Relaxed structures: Na2SeO4

A uniaxial stress strained Na2SeO4 along [001]. Positive strain is tensile. The atoms and the rest of the lattice relaxed, so that the only stress is the imposed one.

Na2SeO4 (Fddd), relaxed in PBE+D3(BJ) (SIESTA):
{"group": "Fddd", "origin": 2, "cell": {"a": 6.127, "b": 10.158, "c": 12.747}, "sites": [["Na", "16f", 0.125, 0.3107, 0.125], ["O", "32h", 0.034, 0.2718, 0.9489], ["Se", "8b", 0.125, 0.125, 0.625]]}

Na2SeO4 (Fddd), +0.8% uniaxial strain along [001], relaxed in PBE (GPAW):
{"group": "Fddd", "origin": 2, "cell": {"a": 6.176, "b": 10.342, "c": 12.874}, "sites": [["Na", "16f", 0.125, 0.3102, 0.125], ["O", "32h", 0.0306, 0.2772, 0.9472], ["Se", "8b", 0.125, 0.125, 0.625]]}

Na2SeO4 (Fddd), +0.8% uniaxial strain along [001], relaxed in PBE+D3(BJ) (SIESTA):
{"group": "Fddd", "origin": 2, "cell": {"a": 6.113, "b": 10.153, "c": 12.842}, "sites": [["Na", "16f", 0.125, 0.3104, 0.125], ["O", "32h", 0.0343, 0.2719, 0.9486], ["Se", "8b", 0.125, 0.125, 0.625]]}

Na2SeO4 (Fddd), +1.6% uniaxial strain along [001], relaxed in PBE (GPAW):
{"group": "Fddd", "origin": 2, "cell": {"a": 6.159, "b": 10.333, "c": 12.976}, "sites": [["Na", "16f", 0.125, 0.3098, 0.125], ["O", "32h", 0.0311, 0.2773, 0.9468], ["Se", "8b", 0.125, 0.125, 0.625]]}

Na2SeO4 (Fddd), +1.6% uniaxial strain along [001], relaxed in PBE+D3(BJ) (SIESTA):
{"group": "Fddd", "origin": 2, "cell": {"a": 6.099, "b": 10.147, "c": 12.943}, "sites": [["Na", "16f", 0.125, 0.3101, 0.125], ["O", "32h", 0.0346, 0.2721, 0.9483], ["Se", "8b", 0.125, 0.125, 0.625]]}

Na2SeO4 (Fddd), +2.4% uniaxial strain along [001], relaxed in PBE (GPAW):
{"group": "Fddd", "origin": 2, "cell": {"a": 6.144, "b": 10.323, "c": 13.079}, "sites": [["Na", "16f", 0.125, 0.3095, 0.125], ["O", "32h", 0.0314, 0.2773, 0.9464], ["Se", "8b", 0.125, 0.125, 0.625]]}

Na2SeO4 (Fddd), +2.4% uniaxial strain along [001], relaxed in PBE+D3(BJ) (SIESTA):
{"group": "Fddd", "origin": 2, "cell": {"a": 6.086, "b": 10.141, "c": 13.045}, "sites": [["Na", "16f", 0.125, 0.3098, 0.125], ["O", "32h", 0.0349, 0.2722, 0.948], ["Se", "8b", 0.125, 0.125, 0.625]]}

Na2SeO4 (Fddd), +2.4% uniaxial strain along [001], other dimensions held, relaxed in PBE (GPAW):
{"group": "Fddd", "origin": 2, "cell": {"a": 6.194, "b": 10.351, "c": 13.079}, "sites": [["Na", "16f", 0.125, 0.3098, 0.125], ["O", "32h", 0.0305, 0.2775, 0.9463], ["Se", "8b", 0.125, 0.125, 0.625]]}

Na2SeO4 (Fddd), +2.4% uniaxial strain along [001], other dimensions held, relaxed in PBE+D3(BJ) (SIESTA):
{"group": "Fddd", "origin": 2, "cell": {"a": 6.134, "b": 10.16, "c": 13.045}, "sites": [["Na", "16f", 0.125, 0.3095, 0.125], ["O", "32h", 0.0342, 0.2723, 0.9479], ["Se", "8b", 0.125, 0.125, 0.625]]}
